Tetragonal RbK2PtO4 from first principles

The starting structure is a calculated one from the Alexandria database (agm004763309).

Our DFT code relaxed the cell in r2SCAN, with our DFT code's soft PAW datasets, plane waves to 500 eV, Gaussian smearing of 0.1 eV. That geometry also served for the hybrid HSE06 (our DFT code). A copy was also relaxed with PBEsol (our DFT code) and the machine-learned potential MACE-MPA-0.

Computing times, on virtual CPUs of a shared AMD EPYC server
Method | k-points | One run
r2SCAN (our DFT code) | 9×9×9 | 1.8 min on 1 CPU
r2SCAN (VASP) | 9×9×9 | not given
PBEsol (our DFT code) | 9×9×9 | 73 s on 1 CPU
r2SCAN+D3(BJ)-ATM (our DFT code) | 9×9×9 | 3.7 min on 1 CPU
HSE06 (our DFT code) | 9×9×9 | 84 s on 12 CPUs
MACE-MPA-0 | n/a | under 1 s on 1 CPU
One run is the wall time to compute the 8-atom cell from scratch, at fixed geometry with those k-points, plus any analysis of its bands, orbitals and charges, which differs between methods.

HSE06 tends to make a metal's bands too wide and its moments too large, so a GGA is often nearer to measurement. The density of states is a broadened average over interpolated bands, and can be 20% or more from the value at the Fermi level itself. The k-mesh alone can make changes of about 3% in the density of states, so its trend here is hardly resolved.

Property | Method and value
Formation energy (eV/atom) | r2SCAN gives −1.125, PBEsol gives −1.067, MACE-MPA-0 gives −1.214
Volume per atom (Å³) | r2SCAN gives 18.17, PBEsol gives 17.93, MACE-MPA-0 gives 19.96
Bulk modulus (GPa) | PBEsol gives 38, MACE-MPA-0 gives 30
Density of states at E_F (states/eV per atom) | r2SCAN gives 1.47, HSE06 gives 0.96, PBEsol gives 1.48
Shear modulus (GPa) | PBEsol gives 20, MACE-MPA-0 gives 15
Debye temperature from elasticity (K) | PBEsol gives 254, MACE-MPA-0 gives 228
Highest phonon at Γ (cm⁻¹) | PBEsol gives 725, MACE-MPA-0 gives 674

It has no band gap in r2SCAN, and the states at the Fermi level are mainly O p and Pt d. It has none in HSE06 either.

At 0 K, PBEsol finds no imaginary vibration at the zone centre.

The crystal is tetragonal, I-4m2 (No. 119), with a = 6.363 Å, c = 7.180 Å. Its sites are O 8h (0.209, 0.291, 1/4); K 2b (0, 0, 1/2), 2d (1/2, 0, 1/4); Rb 2a (0, 0, 0); Pt 2c (0, 1/2, 1/4).